Relaxed structures: Cu6SnGe

One point defect at a time was put into Cu6SnGe: Cu vacancy (site 4 of 4); Sn-on-Ge antisite; Sn vacancy. The perfect cell has 32 atoms. Its lattice was held, and the atoms relaxed.

Cu6SnGe (Pmm2), relaxed in PBEsol:
{"group": "Pmm2", "cell": {"a": 4.197, "b": 5.433, "c": 4.575}, "sites": [["Cu", "1b", 0, 0.5, 0.3317], ["Cu", "1c", 0.5, 0, 0.6963], ["Cu", "2g", 0, 0.2639, 0.8332], ["Cu", "2h", 0.5, 0.2649, 0.1573], ["Ge", "1d", 0.5, 0.5, 0.6635], ["Sn", "1a", 0, 0, 0.3274]]}

A neutral Cu vacancy (site 4 of 4) in Cu6SnGe (Pmm2), 32-atom cell, relaxed in PBEsol:
{"group": "Imm2", "cell": {"a": 8.393, "b": 10.867, "c": 9.151}, "sites": [["Cu", "2a", 0, 0, 0.1648], ["Cu", "2a", 0, 0, 0.6674], ["Cu", "2b", 0, 0.5, 0.1664], ["Cu", "4d", 0, 0.116, 0.4184], ["Cu", "4d", 0, 0.1197, 0.9138], ["Cu", "4d", 0, 0.3821, 0.4157], ["Cu", "4d", 0, 0.3833, 0.9179], ["Cu", "8e", 0.2485, 0.1174, 0.581], ["Cu", "8e", 0.2488, 0.253, 0.8485], ["Cu", "8e", 0.2496, 0.1165, 0.0779], ["Ge", "4c", 0.2456, 0.5, 0.8272], ["Ge", "4c", 0.2492, 0.5, 0.3336], ["Sn", "4d", 0, 0.2495, 0.1644], ["Sn", "4d", 0, 0.2583, 0.6622]]}

A neutral Sn-on-Ge antisite in Cu6SnGe (Pmm2), 32-atom cell, relaxed in PBEsol:
{"group": "Imm2", "cell": {"a": 8.393, "b": 10.867, "c": 9.151}, "sites": [["Cu", "4c", 0.2448, 0, 0.4112], ["Cu", "4c", 0.2497, 0, 0.9148], ["Cu", "4d", 0, 0.1179, 0.8304], ["Cu", "4d", 0, 0.1184, 0.3304], ["Cu", "4d", 0, 0.2464, 0.1015], ["Cu", "4d", 0, 0.2499, 0.5947], ["Cu", "4d", 0, 0.3783, 0.3355], ["Cu", "4d", 0, 0.3822, 0.8203], ["Cu", "8e", 0.2438, 0.1211, 0.6691], ["Cu", "8e", 0.2494, 0.1182, 0.1652], ["Ge", "2a", 0, 0, 0.0829], ["Ge", "2a", 0, 0, 0.5825], ["Ge", "2b", 0, 0.5, 0.579], ["Sn", "2b", 0, 0.5, 0.0819], ["Sn", "8e", 0.2474, 0.2515, 0.9147]]}

A neutral Sn vacancy in Cu6SnGe (Pmm2), 32-atom cell, relaxed in PBEsol:
{"group": "Imm2", "cell": {"a": 8.393, "b": 10.867, "c": 9.151}, "sites": [["Cu", "4c", 0.2451, 0, 0.8479], ["Cu", "4c", 0.248, 0.5, 0.8435], ["Cu", "4d", 0, 0.1184, 0.4224], ["Cu", "4d", 0, 0.1304, 0.91], ["Cu", "4d", 0, 0.2397, 0.667], ["Cu", "4d", 0, 0.2514, 0.1647], ["Cu", "4d", 0, 0.3536, 0.4205], ["Cu", "4d", 0, 0.3707, 0.9181], ["Cu", "8e", 0.2425, 0.1212, 0.5821], ["Cu", "8e", 0.2499, 0.3606, 0.579], ["Ge", "8e", 0.2472, 0.2473, 0.8296], ["Sn", "2a", 0, 0, 0.1555], ["Sn", "2b", 0, 0.5, 0.1731], ["Sn", "2b", 0, 0.5, 0.6564]]}
